Relaxed structures: ReSTe

The amount of Cu in ReSTe was varied, by putting it in place of one Re atom in cells of 48 and 12 atoms. In each cell the atoms and the lattice relaxed.

ReSTe (F-43m), relaxed in LDA (GPAW):
{"group": "F-43m", "cell": {"a": 9.932}, "sites": [["Re", "16e", 0.1521, 0.1521, 0.1521], ["S", "16e", 0.1194, 0.1194, 0.3806], ["Te", "16e", 0.1234, 0.1234, 0.8766]]}

ReSTe (F-43m), relaxed in N12 (VASP):
{"group": "F-43m", "cell": {"a": 10.014}, "sites": [["Re", "16e", 0.0978, 0.0978, 0.9022], ["S", "16e", 0.1287, 0.1287, 0.1287], ["Te", "16e", 0.1288, 0.1288, 0.6288]]}

ReSTe (F-43m), relaxed in r2SCAN+SOC (our DFT code):
{"group": "F-43m", "cell": {"a": 10.136}, "sites": [["Re", "16e", 0.0973, 0.4027, 0.5973], ["S", "16e", 0.1286, 0.1286, 0.1286], ["Te", "16e", 0.1278, 0.1278, 0.6278]]}

Cu substituting for Re in ReSTe (F-43m), 6.25% Cu, relaxed in r2SCAN (our DFT code):
{"group": "R3m", "cell": {"a": 14.216, "c": 18.053}, "sites": [["Cu", "3a", 0, 0, 0.1286], ["Re", "9b", 0.1019, 0.2037, 0.3052], ["Re", "9b", 0.128, 0.064, 0.9546], ["Re", "9b", 0.1673, 0.3347, 0.4291], ["Re", "18c", 0.101, 0.3976, 0.301], ["S", "3a", 0, 0, 0.8595], ["S", "9b", 0.0038, 0.5019, 0.8753], ["S", "9b", 0.0729, 0.1459, 0.0417], ["S", "9b", 0.1608, 0.0804, 0.7076], ["S", "18c", 0.0838, 0.4114, 0.0439], ["Te", "3a", 0, 0, 0.3762], ["Te", "9b", 0.0861, 0.1722, 0.5422], ["Te", "9b", 0.168, 0.084, 0.2195], ["Te", "9b", 0.1699, 0.3398, 0.7008], ["Te", "18c", 0.0808, 0.4126, 0.5396]]}

Cu substituting for Re in ReSTe (F-43m), 6.25% Cu, relaxed in PBEsol (our DFT code):
{"group": "R3m", "cell": {"a": 14.058, "c": 17.857}, "sites": [["Cu", "3a", 0, 0, 0.1293], ["Re", "9b", 0.1016, 0.2032, 0.3051], ["Re", "9b", 0.1288, 0.0644, 0.9546], ["Re", "9b", 0.1674, 0.3347, 0.4295], ["Re", "18c", 0.1008, 0.398, 0.3009], ["S", "3a", 0, 0, 0.8581], ["S", "9b", 0.0038, 0.5019, 0.8737], ["S", "9b", 0.0731, 0.1461, 0.043], ["S", "9b", 0.1585, 0.0793, 0.7081], ["S", "18c", 0.0848, 0.4102, 0.0443], ["Te", "3a", 0, 0, 0.3769], ["Te", "9b", 0.0856, 0.1712, 0.5418], ["Te", "9b", 0.1697, 0.0849, 0.2191], ["Te", "9b", 0.17, 0.3401, 0.7017], ["Te", "18c", 0.0801, 0.413, 0.5392]]}

Cu substituting for Re in ReSTe (F-43m), 6.25% Cu, relaxed in N12 (VASP):
{"group": "R3m", "cell": {"a": 14.031, "c": 17.878}, "sites": [["Cu", "3a", 0, 0, 0.1273], ["Re", "9b", 0.1015, 0.2029, 0.3056], ["Re", "9b", 0.1286, 0.0643, 0.9539], ["Re", "9b", 0.1674, 0.3347, 0.4297], ["Re", "18c", 0.1006, 0.3977, 0.301], ["S", "3a", 0, 0, 0.8587], ["S", "9b", 0.0044, 0.5022, 0.8754], ["S", "9b", 0.0728, 0.1455, 0.0413], ["S", "9b", 0.1605, 0.0803, 0.7077], ["S", "18c", 0.0839, 0.411, 0.0442], ["Te", "3a", 0, 0, 0.3758], ["Te", "9b", 0.087, 0.174, 0.5427], ["Te", "9b", 0.1667, 0.0833, 0.2204], ["Te", "9b", 0.1703, 0.3406, 0.6996], ["Te", "18c", 0.0809, 0.4118, 0.5398]]}

Cu substituting for Re in ReSTe (F-43m), 6.25% Cu, relaxed in HSE06 (our DFT code):
{"group": "R3m", "cell": {"a": 14.124, "c": 18.0}, "sites": [["Cu", "3a", 0, 0, 0.1293], ["Re", "9b", 0.1019, 0.2038, 0.3057], ["Re", "9b", 0.1276, 0.0638, 0.9538], ["Re", "9b", 0.1675, 0.335, 0.4291], ["Re", "18c", 0.1011, 0.3977, 0.3011], ["S", "3a", 0, 0, 0.8587], ["S", "9b", 0.0042, 0.5021, 0.8757], ["S", "9b", 0.0726, 0.1452, 0.0409], ["S", "9b", 0.1605, 0.0803, 0.7076], ["S", "18c", 0.0836, 0.4111, 0.044], ["Te", "3a", 0, 0, 0.3764], ["Te", "9b", 0.0862, 0.1724, 0.5424], ["Te", "9b", 0.1684, 0.0842, 0.2206], ["Te", "9b", 0.1704, 0.3407, 0.7004], ["Te", "18c", 0.0806, 0.412, 0.5394]]}

Cu substituting for Re in ReSTe (F-43m), 25% Cu, relaxed in r2SCAN (our DFT code):
{"group": "R3m", "cell": {"a": 6.932, "c": 20.071}, "sites": [["Cu", "3a", 0, 0, 0.1215], ["Re", "9b", 0.0766, 0.5383, 0.627], ["S", "3a", 0, 0, 0.8733], ["S", "9b", 0.1833, 0.3667, 0.7066], ["Te", "3a", 0, 0, 0.3627], ["Te", "9b", 0.1672, 0.3343, 0.2139]]}

Cu substituting for Re in ReSTe (F-43m), 25% Cu, relaxed in PBEsol (our DFT code):
{"group": "R3m", "cell": {"a": 6.856, "c": 19.895}, "sites": [["Cu", "3a", 0, 0, 0.1216], ["Re", "9b", 0.0749, 0.5375, 0.6269], ["S", "3a", 0, 0, 0.8723], ["S", "9b", 0.1832, 0.3664, 0.7075], ["Te", "3a", 0, 0, 0.3632], ["Te", "9b", 0.1678, 0.3355, 0.2133]]}

Cu substituting for Re in ReSTe (F-43m), 25% Cu, relaxed in LDA (GPAW):
{"group": "R3m", "cell": {"a": 6.787, "c": 19.612}, "sites": [["Cu", "3a", 0, 0, 0.1222], ["Re", "9b", 0.0742, 0.5371, 0.6268], ["S", "3a", 0, 0, 0.8714], ["S", "9b", 0.1822, 0.3645, 0.708], ["Te", "3a", 0, 0, 0.3641], ["Te", "9b", 0.1683, 0.3366, 0.2127]]}

Cu substituting for Re in ReSTe (F-43m), 25% Cu, relaxed in N12 (VASP):
{"group": "R3m", "cell": {"a": 6.826, "c": 20.137}, "sites": [["Cu", "3a", 0, 0, 0.1206], ["Re", "9b", 0.0755, 0.5378, 0.6271], ["S", "3a", 0, 0, 0.8743], ["S", "9b", 0.1841, 0.3681, 0.7061], ["Te", "3a", 0, 0, 0.3611], ["Te", "9b", 0.0021, 0.501, 0.8815]]}

Cu substituting for Re in ReSTe (F-43m), 25% Cu, relaxed in r2SCAN+SOC (our DFT code):
{"group": "R3m", "cell": {"a": 6.944, "c": 19.991}, "sites": [["Cu", "3a", 0, 0, 0.1216], ["Re", "9b", 0.0766, 0.5383, 0.627], ["S", "3a", 0, 0, 0.8729], ["S", "9b", 0.1832, 0.3665, 0.7068], ["Te", "3a", 0, 0, 0.3625], ["Te", "9b", 0.1674, 0.3348, 0.2139]]}
